Tetragonal YCo2NiB from first principles

YCo2NiB was derived from YRh2NiB (P4/mmm) by replacing Rh by Co.

Our DFT code relaxed the cell in r2SCAN, with our DFT code's soft PAW datasets, plane waves to 500 eV, Gaussian smearing of 0.1 eV. A copy was also relaxed with the hybrid HSE06 (our DFT code) and PBEsol (our DFT code).

Computing times, on virtual CPUs of a shared AMD EPYC server
Method | k-points | One run
r2SCAN (our DFT code) | 10×10×10 | 42 s on 1 CPU
PBEsol (our DFT code) | 10×10×10 | 27 s on 1 CPU
r2SCAN+SOC (VASP) | 10×10×10 | not given
r2SCAN+rVV10 (our DFT code) | 10×10×10 | 25 s on 1 CPU
HSE06 (our DFT code) | 8×8×8 | 34 s on 4 CPUs
HISS (our DFT code) | 8×8×8 | 35 s on 4 CPUs
RPA@r2SCAN (VASP) | n/a | not given
One run is the wall time to compute the 5-atom cell from scratch, at fixed geometry with those k-points, plus any analysis of its bands, orbitals and charges, which differs between methods. The RPA's time for a cell covers about twenty starts of its program, on the primitive cell and several k-meshes, which count as one run.

The properties listed below are for a state with no moment on Co or Ni. HSE06 tends to make a metal's bands too wide and its moments too large, so a GGA is often nearer to measurement. The density of states is a broadened average over interpolated bands, and can be 20% or more from the value at the Fermi level itself. A review of the runs doubts the formation energy, density of states, volume per atom, bulk modulus and shear modulus from HSE06 (our DFT code) and HISS (our DFT code), as a missing or small moment may come from starting with too little spin, or none.

The crystal is tetragonal (P4/mmm). Its primitive cell in POSCAR format:
YCo2NiB
1.0
3.9366 0 0
0 3.9366 0
0 0 3.933
B Ni Y Co
1 1 1 2
Direct
0.5 0.5 0.5
0.5 0.5 0
0 0 0
0 0.5 0.5
0.5 0 0.5

At 0 K, r2SCAN finds no imaginary vibration at the zone centre. The RPA's numerical error is about 5 meV per atom in a crystal with a clear gap and 15 in one without, or at times three times that, so it doesn't resolve smaller differences. Its formation energies count from magnetic elements whose own energies can be 0.1 to 0.2 eV per atom off. In RPA@r2SCAN (VASP), at the r2SCAN geometry, this crystal's formation energy from the elements is −0.297 eV/atom.

Formation energy (eV/atom): r2SCAN gives −0.257, HSE06 gives −0.162, PBEsol gives −0.382
Volume per atom (Å³): r2SCAN gives 12.19, HSE06 gives 12.03, PBEsol gives 12.00
Bulk modulus (GPa): HSE06 gives 180, PBEsol gives 180
Density of states at E_F (states/eV per atom): r2SCAN gives 0.16, HSE06 gives 0.10, PBEsol gives 0.16
Shear modulus (GPa): HSE06 gives 85, PBEsol gives 81
Debye temperature from elasticity (K): HSE06 gives 485, PBEsol gives 473

It has no band gap in r2SCAN, and the states at the Fermi level are mainly Co d and Ni d. It has none in HSE06 or HISS either.